Relaxed structures: Mg2SeTe

Shear strain was applied to Mg2SeTe between [100] and [001]. The strain is the decrease of the right angle between them, in hundredths of a radian. Indices refer to the conventional cell of the ordered crystal (P4/mmm). On the cubic axes of the simpler crystal in which Se and Te aren't told apart, [001] is of the type <100> and [100] is of the type <110>. Only the atoms relaxed in the strained cells.

Mg2SeTe (P4/mmm), relaxed in LDA (ABINIT):
{"group": "P4/mmm", "cell": {"a": 3.995, "c": 5.628}, "sites": [["Mg", "1a", 0, 0, 0], ["Mg", "1d", 0.5, 0.5, 0.5], ["Se", "1c", 0.5, 0.5, 0], ["Te", "1b", 0, 0, 0.5]]}

Mg2SeTe (P4/mmm), relaxed in MS2 (GPAW):
{"group": "P4/mmm", "cell": {"a": 4.043, "c": 5.699}, "sites": [["Mg", "1a", 0, 0, 0], ["Mg", "1d", 0.5, 0.5, 0.5], ["Se", "1c", 0.5, 0.5, 0], ["Te", "1b", 0, 0, 0.5]]}

Mg2SeTe (P4/mmm), +1.12% shear strain between [100] and [001], relaxed in HSE06 (VASP):
{"group": "P2/m", "cell": {"a": 4.043, "b": 4.043, "c": 5.695, "beta": 90.64}, "sites": [["Mg", "1a", 0, 0, 0], ["Mg", "1h", 0.5, 0.5, 0.5], ["Se", "1e", 0.5, 0.5, 0], ["Te", "1c", 0, 0, 0.5]]}

Mg2SeTe (P4/mmm), +1.12% shear strain between [100] and [001], relaxed in PBEsol (VASP):
{"group": "P2/m", "cell": {"a": 4.034, "b": 4.034, "c": 5.684, "beta": 90.64}, "sites": [["Mg", "1a", 0, 0, 0], ["Mg", "1h", 0.5, 0.5, 0.5], ["Se", "1e", 0.5, 0.5, 0], ["Te", "1c", 0, 0, 0.5]]}

Mg2SeTe (P4/mmm), +1.12% shear strain between [100] and [001], relaxed in r2SCAN (VASP):
{"group": "P2/m", "cell": {"a": 4.054, "b": 4.054, "c": 5.711, "beta": 90.64}, "sites": [["Mg", "1a", 0, 0, 0], ["Mg", "1h", 0.5, 0.5, 0.5], ["Se", "1e", 0.5, 0.5, 0], ["Te", "1c", 0, 0, 0.5]]}

Mg2SeTe (P4/mmm), +1.12% shear strain between [100] and [001], relaxed in MS2 (GPAW):
{"group": "P2/m", "cell": {"a": 4.043, "b": 4.043, "c": 5.699, "beta": 90.64}, "sites": [["Mg", "1a", 0, 0, 0], ["Mg", "1h", 0.5, 0.5, 0.5], ["Se", "1e", 0.5, 0.5, 0], ["Te", "1c", 0, 0, 0.5]]}

Mg2SeTe (P4/mmm), +2.25% shear strain between [100] and [001], relaxed in HSE06 (VASP):
{"group": "P2/m", "cell": {"a": 4.044, "b": 4.043, "c": 5.696, "beta": 91.29}, "sites": [["Mg", "1a", 0, 0, 0], ["Mg", "1h", 0.5, 0.5, 0.5], ["Se", "1e", 0.5, 0.5, 0], ["Te", "1c", 0, 0, 0.5]]}

Mg2SeTe (P4/mmm), +2.25% shear strain between [100] and [001], relaxed in PBEsol (VASP):
{"group": "P2/m", "cell": {"a": 4.034, "b": 4.034, "c": 5.684, "beta": 91.29}, "sites": [["Mg", "1a", 0, 0, 0], ["Mg", "1h", 0.5, 0.5, 0.5], ["Se", "1e", 0.5, 0.5, 0], ["Te", "1c", 0, 0, 0.5]]}

Mg2SeTe (P4/mmm), +2.25% shear strain between [100] and [001], relaxed in r2SCAN (VASP):
{"group": "P2/m", "cell": {"a": 4.054, "b": 4.054, "c": 5.711, "beta": 91.29}, "sites": [["Mg", "1a", 0, 0, 0], ["Mg", "1h", 0.5, 0.5, 0.5], ["Se", "1e", 0.5, 0.5, 0], ["Te", "1c", 0, 0, 0.5]]}

Mg2SeTe (P4/mmm), +2.25% shear strain between [100] and [001], relaxed in MS2 (GPAW):
{"group": "P2/m", "cell": {"a": 4.043, "b": 4.043, "c": 5.699, "beta": 91.29}, "sites": [["Mg", "1a", 0, 0, 0], ["Mg", "1h", 0.5, 0.5, 0.5], ["Se", "1e", 0.5, 0.5, 0], ["Te", "1c", 0, 0, 0.5]]}

Mg2SeTe (P4/mmm), +3.38% shear strain between [100] and [001], relaxed in HSE06 (VASP):
{"group": "P2/m", "cell": {"a": 4.044, "b": 4.043, "c": 5.696, "beta": 91.94}, "sites": [["Mg", "1a", 0, 0, 0], ["Mg", "1h", 0.5, 0.5, 0.5], ["Se", "1e", 0.5, 0.5, 0], ["Te", "1c", 0, 0, 0.5]]}

Mg2SeTe (P4/mmm), +3.38% shear strain between [100] and [001], relaxed in PBEsol (VASP):
{"group": "P2/m", "cell": {"a": 4.034, "b": 4.034, "c": 5.685, "beta": 91.94}, "sites": [["Mg", "1a", 0, 0, 0], ["Mg", "1h", 0.5, 0.5, 0.5], ["Se", "1e", 0.5, 0.5, 0], ["Te", "1c", 0, 0, 0.5]]}

Mg2SeTe (P4/mmm), +3.38% shear strain between [100] and [001], relaxed in r2SCAN (VASP):
{"group": "P2/m", "cell": {"a": 4.054, "b": 4.054, "c": 5.711, "beta": 91.94}, "sites": [["Mg", "1a", 0, 0, 0], ["Mg", "1h", 0.5, 0.5, 0.5], ["Se", "1e", 0.5, 0.5, 0], ["Te", "1c", 0, 0, 0.5]]}

Mg2SeTe (P4/mmm), +3.38% shear strain between [100] and [001], relaxed in LDA (ABINIT):
{"group": "P2/m", "cell": {"a": 3.995, "b": 3.995, "c": 5.629, "beta": 91.94}, "sites": [["Mg", "1a", 0, 0, 0], ["Mg", "1h", 0.5, 0.5, 0.5], ["Se", "1e", 0.5, 0.5, 0], ["Te", "1c", 0, 0, 0.5]]}

Mg2SeTe (P4/mmm), +3.38% shear strain between [100] and [001], relaxed in MS2 (GPAW):
{"group": "P2/m", "cell": {"a": 4.044, "b": 4.043, "c": 5.699, "beta": 91.94}, "sites": [["Mg", "1a", 0, 0, 0], ["Mg", "1h", 0.5, 0.5, 0.5], ["Se", "1e", 0.5, 0.5, 0], ["Te", "1c", 0, 0, 0.5]]}
